Relaxed structures: Cs3CoCl5

In Cs3CoCl5, one Cl atom in 20 (next to 1 Co) was replaced by Se or Br. All runs used one cell of 36 atoms, in which the atoms and the lattice relaxed.

Cs3CoCl5 (I4/mcm), spin-polarized, relaxed in HSE06:
{"group": "I4/mcm", "cell": {"a": 9.383, "c": 14.726}, "sites": [["Cl", "4c", 0, 0, 0], ["Cl", "16l", 0.137, 0.363, 0.3427], ["Co", "4b", 0, 0.5, 0.25], ["Cs", "4a", 0, 0, 0.25], ["Cs", "8h", 0.1676, 0.3324, 0]]}

Se substituting for Cl (next to 1 Co) in Cs3CoCl5 (I4/mcm), 1 in 20, spin-polarized, relaxed in HSE06:
36
Lattice="-0.0246 9.4059 0.0433 9.4059 -0.0246 0.0433 -0.0671 -0.0671 -14.782" pbc="T T T"
Cs 1.476 6.191 -14.733
Cl 1.078 3.238 -12.527
Cl 7.928 5.768 -12.483
Cl 5.898 1.183 -12.449
Cl 3.291 8.006 -12.311
Co -0.019 4.696 -11.172
Cs 9.277 0.042 -11.021
Cs 4.757 4.562 -11.021
Co 4.607 9.323 -10.998
Se 1.358 6.073 -9.891
Cl 3.398 1.257 -9.681
Cl 8.176 3.461 -9.566
Cl 5.948 8.088 -9.637
Cl -0.018 -0.005 -7.337
Cs 6.282 1.567 -7.339
Cs 1.575 3.082 -7.346
Cl 4.686 4.673 -7.294
Cs 7.772 6.266 -7.303
Cs 3.127 7.842 -7.27
Cl 1.247 5.963 -5.067
Cl 3.408 1.269 -5.022
Cl 8.088 3.373 -4.984
Cl 5.959 8.099 -4.978
Co -0.025 4.69 -3.676
Cs 4.666 4.666 -3.641
Co 4.657 9.372 -3.617
Cs 9.357 9.357 -3.598
Cl 5.955 1.24 -2.276
Cl 1.272 3.412 -2.311
Cl 8.103 5.962 -2.268
Cl 3.362 8.077 -2.272
Cs 3.092 1.543 0.014
Cs 7.784 3.069 -0.007
Cl 4.651 4.667 0.034
Cs 6.234 7.783 0.057
Cl 9.358 9.342 0.078

Se substituting for Cl (next to 1 Co) in Cs3CoCl5 (I4/mcm), 1 in 20, spin-polarized, relaxed in PBEsol:
36
Lattice="0.0033 9.1536 0.0234 9.1536 0.0033 0.0234 -0.0364 -0.0364 -14.2257" pbc="T T T"
Cs 1.467 6.042 -14.173
Cl 5.807 1.232 -11.972
Cl 1.147 3.171 -11.988
Cl 7.75 5.725 -11.964
Cl 3.286 7.861 -11.941
Co 0.046 4.621 -10.708
Cs 9.071 0.041 -10.631
Cs 4.616 4.496 -10.631
Co 4.547 9.122 -10.631
Se 1.318 5.894 -9.459
Cl 3.299 1.252 -9.344
Cl 7.911 3.335 -9.326
Cl 5.831 7.877 -9.321
Cs 6.093 1.518 -7.099
Cs 1.486 3.046 -7.105
Cl 4.559 4.568 -7.069
Cs 7.625 6.065 -7.082
Cl -0.007 9.134 -7.069
Cs 3.095 7.671 -7.019
Cl 1.252 5.827 -4.861
Cl 3.313 1.28 -4.84
Cl 7.874 3.298 -4.812
Cl 5.859 7.891 -4.817
Co 4.568 -0.007 -3.538
Co -0.006 4.569 -3.537
Cs 4.559 4.567 -3.532
Cs 9.145 9.137 -3.508
Cl 5.829 1.254 -2.216
Cl 1.266 3.312 -2.221
Cl 7.891 5.844 -2.197
Cl 3.295 7.87 -2.222
Cs 3.06 1.491 0
Cs 7.625 3.049 -0.006
Cl 4.557 4.566 0.024
Cs 6.07 7.639 0.024
Cl 9.145 9.135 0.047

Se substituting for Cl (next to 1 Co) in Cs3CoCl5 (I4/mcm), 1 in 20, spin-polarized, relaxed in r2SCAN:
36
Lattice="0.0042 9.2832 0.0224 9.2832 0.0042 0.0224 -0.0346 -0.0346 -14.5352" pbc="T T T"
Cl 4.588 4.597 -14.511
Cs 1.489 6.129 -14.496
Cl 9.241 9.232 -14.488
Cl 1.155 3.238 -12.255
Cl 5.897 1.257 -12.223
Cl 7.882 5.799 -12.233
Cl 3.337 7.977 -12.222
Cs 9.2 0.057 -10.874
Cs 4.696 4.56 -10.874
Co 0.065 4.705 -10.928
Co 4.611 9.251 -10.866
Se 1.331 5.971 -9.659
Cl 3.333 1.266 -9.554
Cl 8.029 3.39 -9.545
Cl 5.909 7.977 -9.532
Cs 6.178 1.538 -7.265
Cs 1.51 3.081 -7.246
Cl 4.623 4.631 -7.221
Cs 7.724 6.153 -7.224
Cs 3.146 7.786 -7.163
Cl -0.009 9.262 -7.221
Cl 1.27 5.91 -4.963
Cl 3.362 1.302 -4.939
Cl 7.98 3.341 -4.916
Cl 5.946 8.006 -4.916
Co 4.636 -0.004 -3.612
Cs 4.627 4.631 -3.606
Co 9.274 4.635 -3.594
Cs 9.275 9.271 -3.584
Cl 5.914 1.274 -2.265
Cl 1.284 3.353 -2.279
Cl 7.997 5.928 -2.256
Cl 3.342 7.981 -2.278
Cs 3.105 1.514 0.005
Cs 7.733 3.094 -0.009
Cs 6.158 7.749 0.027

Br substituting for Cl (next to 1 Co) in Cs3CoCl5 (I4/mcm), 1 in 20, spin-polarized, relaxed in HSE06:
36
Lattice="0.0135 9.4063 0.014 9.4063 0.0135 0.014 -0.0217 -0.0217 -14.7639" pbc="T T T"
Cs 1.562 6.258 -14.739
Cl 1.215 3.335 -12.475
Cl 8.045 5.924 -12.461
Cl 3.443 8.139 -12.462
Cl 5.99 1.294 -12.417
Co 4.693 -0.003 -11.068
Cs 9.375 0.04 -11.069
Co 9.346 4.649 -11.107
Cs 4.737 4.678 -11.069
Br 1.349 6.045 -9.756
Cl 3.406 1.278 -9.695
Cl 8.105 3.408 -9.668
Cl 5.988 8.116 -9.681
Cl -0.003 -0.003 -7.354
Cs 6.28 1.584 -7.36
Cs 1.583 3.109 -7.355
Cl 4.707 4.707 -7.34
Cs 7.819 6.293 -7.341
Cs 3.166 7.863 -7.29
Cl 3.426 1.304 -5.034
Cl 8.118 3.421 -5.032
Cl 1.284 5.981 -5.048
Cl 6.014 8.136 -5.02
Co 4.703 0.006 -3.671
Cs 4.703 4.7 -3.667
Co 9.405 4.709 -3.667
Cs 9.41 9.413 -3.653
Cl 5.984 1.287 -2.299
Cl 1.285 3.41 -2.315
Cl 8.12 5.995 -2.301
Cl 3.419 8.116 -2.313
Cs 3.124 1.575 -0.002
Cs 7.819 3.122 -0.014
Cl 4.693 4.704 0.006
Cs 6.285 7.834 0.012
Cl 9.413 9.403 0.02

Br substituting for Cl (next to 1 Co) in Cs3CoCl5 (I4/mcm), 1 in 20, spin-polarized, relaxed in PBEsol:
36
Lattice="0.0116 9.1461 0.0133 9.1461 0.0116 0.0133 -0.0208 -0.0208 -14.27" pbc="T T T"
Cs 1.49 6.057 -14.231
Cl 5.836 1.268 -12.008
Cl 1.199 3.226 -12.048
Cl 7.805 5.778 -12.035
Cl 3.328 7.895 -12.028
Co 4.566 -0.001 -10.697
Cs 9.107 0.046 -10.698
Cs 4.613 4.539 -10.698
Co 9.079 4.512 -10.737
Cl 3.303 1.261 -9.375
Br 1.32 5.887 -9.443
Cl 5.84 7.882 -9.362
Cl 7.861 3.294 -9.343
Cl -0.004 -0.009 -7.118
Cs 6.075 1.508 -7.104
Cs 1.507 3.048 -7.109
Cl 4.569 4.575 -7.105
Cs 7.627 6.085 -7.096
Cs 3.105 7.672 -7.055
Cl 3.308 1.279 -4.853
Cl 7.879 3.311 -4.851
Cl 1.265 5.833 -4.882
Cl 5.858 7.886 -4.84
Co 0.004 4.572 -3.559
Co 4.567 0 -3.546
Cs 4.567 4.576 -3.546
Cs 0.008 9.135 -3.546
Cl 5.834 1.267 -2.238
Cl 1.275 3.312 -2.245
Cl 7.891 5.854 -2.231
Cl 3.305 7.872 -2.237
Cs 3.069 1.505 -0.004
Cs 7.633 3.066 -0.023
Cl 4.568 4.575 0.007
Cs 6.084 7.647 0.009
Cl 9.154 9.147 0.02

Br substituting for Cl (next to 1 Co) in Cs3CoCl5 (I4/mcm), 1 in 20, spin-polarized, relaxed in r2SCAN:
36
Lattice="0.0118 9.275 0.0128 9.275 0.0118 0.0128 -0.0199 -0.0199 -14.5701" pbc="T T T"
Cs 1.51 6.142 -14.535
Cl 5.921 1.29 -12.256
Cl 1.221 3.276 -12.297
Cl 7.919 5.864 -12.284
Cl 3.375 8.007 -12.283
Co 9.212 4.581 -10.96
Co 4.63 -0.001 -10.924
Cs 9.238 0.041 -10.927
Cs 4.673 4.606 -10.927
Cl 3.345 1.28 -9.58
Cl 7.969 3.337 -9.553
Br 1.341 5.973 -9.633
Cl 5.923 7.988 -9.567
Cl -0.005 -0.01 -7.266
Cs 6.159 1.527 -7.257
Cs 1.525 3.09 -7.258
Cl 4.634 4.638 -7.253
Cs 7.734 6.168 -7.245
Cs 3.153 7.784 -7.201
Cl 1.285 5.917 -4.979
Cl 3.353 1.3 -4.95
Cl 7.987 3.356 -4.948
Cl 5.943 7.997 -4.937
Co 4.633 0.001 -3.62
Co 0.004 4.636 -3.634
Cs 4.634 4.64 -3.621
Cs 0.009 9.265 -3.621
Cl 5.919 1.288 -2.288
Cl 1.295 3.356 -2.297
Cl 8 5.938 -2.284
Cl 3.351 7.982 -2.289
Cs 3.114 1.525 -0.004
Cs 7.743 3.111 -0.023
Cl 4.634 4.64 0.005
Cs 6.168 7.758 0.008
Cl 9.284 9.277 0.018
